Crystal record: Mo2As2P (Imm2)

Mo2As2P was built from Mo2P3 (P-6m2) by replacing 66.7% of the P by As in an ordered pattern.

How was it computed?
The geometry is from r2SCAN (our DFT code, 500 eV cutoff) under symmetry constraints. Single-point runs followed with the hybrid HSE06 (our DFT code). Values from PBEsol (VASP) follow a separate relaxation.

Computing times, on virtual CPUs of a shared AMD EPYC server
Method | k-points | One run
r2SCAN (our DFT code) | 10×10×10 | 3.7 min on 2 CPUs
r2SCAN (VASP) | 10×10×10 | not given
PBEsol (VASP) | 10×10×10 | not given
OFR2 (VASP) | 10×10×10 | not given
r2SCAN+D3(BJ)-ATM (our DFT code) | 10×10×10 | 2.1 min on 2 CPUs
HSE06 (our DFT code) | 10×10×10 | 3.4 min on 16 CPUs
One run is the wall time to compute the 10-atom cell from scratch, at fixed geometry with those k-points, plus any analysis of its bands, orbitals and charges, which differs between methods.

The formation energy's elemental references include orthorhombic P. HSE06 tends to make a metal's bands too wide and its moments too large, so a GGA is often nearer to measurement. The density of states is a broadened average over interpolated bands, and can be 20% or more from the value at the Fermi level itself.

Where are the atoms?
The crystal is orthorhombic (Imm2). Its primitive cell in extended XYZ format, in Å:
10
Lattice="-3.3972 0 0 0 5.8795 0 1.6986 -2.9398 -8.5426" pbc="T T T"
As 0 1.963 0
As -1.699 4.898 0
As -1.699 -0.98 -5.35
As 0 1.96 -3.193
P 0 1.96 -5.497
P -1.699 -0.98 -3.046
Mo -1.699 2.926 -6.898
Mo 0 0.013 -6.901
Mo -1.699 2.953 -1.642
Mo 0 -0.014 -1.644

What does the calculation predict?
Method | Formation energy (eV/atom) | Volume per atom (Å³) | Density of states within 0.4 eV of E_F (states/eV per atom)
r2SCAN | −0.340 | 17.06 | 0.25
HSE06 | n/a | n/a | 0.20
PBEsol | −0.335 | 16.69 | 0.27

It has no band gap in r2SCAN, and the states at the Fermi level are mainly Mo d. It has none in HSE06 either.

What is known of its stability?
At 0 K, the machine-learned potential PET-MAD-S 1.6 finds no imaginary vibration in a supercell of 80 atoms. Its r2SCAN energy of mixing from Mo2P3 and Mo2As3 in the P-6m2 structure is +31 meV/atom.